Relaxed structures: Bi2Sb4Se6Te3

Biaxial strain was applied to a sheet of Bi2Sb4Se6Te3 in its plane. Positive strain is tensile. Only the atoms relaxed in the strained cells.

A sheet of Bi2Sb4Se6Te3, -2.4% biaxial strain in its plane, relaxed in PBE (VASP):
15
Lattice="0.7716 -4.0185 0 10.0601 4.0187 0 0 0 20.2221" pbc="T T F"
Se 2.605 -1.583 6.423
Se 9.673 -0.223 6.446
Se 5.91 1.137 6.384
Bi 5.04 -1.113 7.955
Sb 1.119 0.215 7.976
Sb 8.145 1.567 7.979
Te 0.386 -2.009 10.111
Te 7.38 -0.664 10.089
Te 3.451 0.664 10.133
Sb 2.687 -1.567 12.243
Sb 9.712 -0.215 12.246
Bi 5.792 1.113 12.267
Se 4.922 -1.137 13.838
Se 1.158 0.223 13.776
Se 8.227 1.583 13.799

A sheet of Bi2Sb4Se6Te3, -1.2% biaxial strain in its plane, relaxed in PBE (VASP):
15
Lattice="0.7811 -4.0679 0 10.1838 4.0681 0 0 0 20.2221" pbc="T T F"
Se 5.983 1.151 6.431
Se 2.637 -1.602 6.469
Se 9.79 -0.226 6.487
Bi 5.102 -1.127 7.976
Sb 1.13 0.217 7.995
Sb 8.246 1.586 7.998
Te 0.391 -2.034 10.111
Te 7.472 -0.672 10.091
Te 3.493 0.672 10.131
Sb 2.719 -1.586 12.224
Sb 9.835 -0.217 12.227
Bi 5.863 1.127 12.246
Se 1.175 0.226 13.735
Se 4.982 -1.15 13.791
Se 8.328 1.602 13.753

A sheet of Bi2Sb4Se6Te3, +1.2% biaxial strain in its plane, relaxed in PBE (VASP):
15
Lattice="0.8001 -4.1667 0 10.4312 4.167 0 0 0 20.2221" pbc="T T F"
Se 6.135 1.18 6.518
Se 2.7 -1.641 6.557
Se 10.024 -0.232 6.572
Bi 5.232 -1.154 8.009
Sb 1.155 0.222 8.03
Sb 8.447 1.625 8.038
Te 0.4 -2.083 10.111
Te 7.646 -0.689 10.097
Te 3.585 0.689 10.125
Sb 2.784 -1.625 12.184
Sb 10.076 -0.222 12.192
Bi 6 1.154 12.213
Se 1.207 0.232 13.65
Se 5.097 -1.179 13.704
Se 8.531 1.641 13.666

A sheet of Bi2Sb4Se6Te3, +2.4% biaxial strain in its plane, relaxed in PBE (VASP):
15
Lattice="0.8096 -4.2161 0 10.5549 4.2164 0 0 0 20.2221" pbc="T T F"
Se 2.731 -1.661 6.6
Se 10.141 -0.235 6.617
Se 6.21 1.194 6.562
Bi 5.296 -1.168 8.024
Sb 1.167 0.224 8.047
Sb 8.547 1.644 8.06
Te 0.405 -2.108 10.111
Te 7.732 -0.698 10.1
Te 3.633 0.698 10.122
Sb 2.818 -1.644 12.162
Sb 10.197 -0.224 12.175
Bi 6.068 1.169 12.198
Se 1.223 0.235 13.605
Se 8.633 1.661 13.622
Se 5.154 -1.194 13.66
